Relaxed structures: CaMg6Pr

In CaMg6Pr, a fraction x of the Pr atoms was replaced by Gd. Every composition used one cell of 16 atoms with 2 of these sites, and the atoms and the lattice relaxed.

CaMg6Gd (P-6m2), spin-polarized, relaxed in PBEsol (our DFT code):
{"group": "P-6m2", "cell": {"a": 6.708, "c": 5.231}, "sites": [["Ca", "1c", "1/3", "2/3", 0], ["Gd", "1f", "2/3", "1/3", 0.5], ["Mg", "3j", 0.3283, 0.1641, 0], ["Mg", "3k", 0.1595, 0.3191, 0.5]]}

CaMg6Gd (P-6m2), spin-polarized, relaxed in PBEsol+D3(BJ)+U (VASP):
{"group": "P-6m2", "cell": {"a": 6.586, "c": 5.14}, "sites": [["Ca", "1e", "2/3", "1/3", 0], ["Gd", "1d", "1/3", "2/3", 0.5], ["Mg", "3j", 0.1635, 0.3271, 0], ["Mg", "3k", 0.3204, 0.1602, 0.5]]}

CaMg6Gd (P-6m2), spin-polarized, relaxed in r2SCAN (our DFT code):
{"group": "P-6m2", "cell": {"a": 6.754, "c": 5.275}, "sites": [["Ca", "1a", 0, 0, 0], ["Gd", "1d", "1/3", "2/3", 0.5], ["Mg", "3j", 0.5036, 0.0073, 0], ["Mg", "3k", 0.3498, 0.1749, 0.5]]}

CaMg6Gd (P-6m2), spin-polarized, relaxed in mBEEF (VASP):
{"group": "P-6m2", "cell": {"a": 6.744, "c": 5.239}, "sites": [["Ca", "1a", 0, 0, 0], ["Gd", "1d", "1/3", "2/3", 0.5], ["Mg", "3j", 0.5027, 0.0054, 0], ["Mg", "3k", 0.3521, 0.1761, 0.5]]}

CaMg6Gd (P-6m2), spin-polarized, relaxed in HSE06 (our DFT code):
{"group": "P-6m2", "cell": {"a": 6.787, "c": 5.283}, "sites": [["Ca", "1a", 0, 0, 0], ["Gd", "1d", "1/3", "2/3", 0.5], ["Mg", "3j", 0.5031, 0.0061, 0], ["Mg", "3k", 0.3501, 0.1751, 0.5]]}
